Relaxed structures: Al5InWO12

In Al5InWO12, every In atom was replaced by Sc or Ga. Each began in the structure of Al5InWO12, and the atoms and the lattice relaxed within its symmetry.

Al5GaWO12 (P1), held on the lattice of Al5InWO12, relaxed in PBE (VASP):
19
Lattice="0.92 -5.7192 0 1.0878 1.1207 5.8447 -5.6576 0 0" pbc="T T T"
O -4.197 -3.923 0.377
O -0.823 -5.198 0.744
Al -1.232 -3.302 0.875
O -2.738 -2.103 1.158
O -4.842 -0.361 1.777
Al -2.921 -0.411 2.031
Al -3.784 -3.305 2.312
O -0.009 -2.976 2.32
O -2.201 -4.213 2.506
Al 0.095 -1.344 3.261
O -1.443 -0.343 3.273
O -3.712 -1.671 3.519
Al -0.745 -4.159 3.791
O 1.221 -4.245 4.098
O -0.812 -2.444 4.709
Ga -2.452 -1.345 5.002
O -2.85 0.684 5.053
O 0.62 -0.698 5.824
W 1.064 1.091 5.82
